MoRu3IrRh (Pc)

This crystal was modelled from MoRu3Rh2 (P3m1; itself made from Ru by substitution) by making a 2 + 2 superlattice of Rh and Ir (11-20) planes.

Our DFT code relaxed the cell in r2SCAN, with our DFT code's soft PAW datasets, plane waves to 500 eV, Gaussian smearing of 0.1 eV. A copy was also relaxed with the machine-learned potential PET-MAD-S 1.6.

Computing times, on virtual CPUs of a shared Intel Xeon (Granite Rapids) server
Method | k-points | One run
r2SCAN (our DFT code) | 7×6×3 | 4.5 min on 8 CPUs
r2SCAN (VASP) | 7×6×3 | not given
PET-MAD-S 1.6 | n/a | 2.6 s on 1 CPU
One run is the wall time to compute the 24-atom cell from scratch, at fixed geometry with those k-points, plus any analysis of its bands, orbitals and charges, which differs between methods.

The density of states is a broadened average over interpolated bands, and can be 20% or more from the value at the Fermi level itself.

data_MoRu3IrRh
_symmetry_space_group_name_H-M 'Pc'
_symmetry_Int_Tables_number 7
_cell_length_a 13.056
_cell_length_b 5.45
_cell_length_c 4.723
_cell_angle_alpha 90
_cell_angle_beta 90.02
_cell_angle_gamma 90
loop_
_atom_site_label
_atom_site_fract_x
_atom_site_fract_y
_atom_site_fract_z
Mo1 0.0816 0.1253 0.5009
Mo2 0.0825 0.6248 0.4995
Ru1 0.9162 0.1259 0.1669
Ru2 0.9163 0.6243 0.1664
Ru3 0.4158 0.1266 0.4999
Ru4 0.416 0.3762 0.0003
Ru5 0.2558 0.1249 0.1659
Ru6 0.2559 0.625 0.1671
Ir1 0.7504 0.124 0.4992
Rh1 0.7503 0.3745 0.0008
Ir2 0.5796 0.1234 0.1676
Rh2 0.5797 0.626 0.1656

Formation energy (eV/atom): r2SCAN gives 0.012, PET-MAD-S 1.6 gives −0.001
Volume per atom (Å³): r2SCAN gives 14.00, PET-MAD-S 1.6 gives 14.02
Bulk modulus (GPa): PET-MAD-S 1.6 gives 254
Density of states within 0.4 eV of E_F (states/eV per atom): r2SCAN gives 0.92

It has no band gap in r2SCAN, and the states at the Fermi level are mainly Ru d and Rh d.

At 0 K, PET-MAD-S 1.6 finds no imaginary vibration at the zone centre.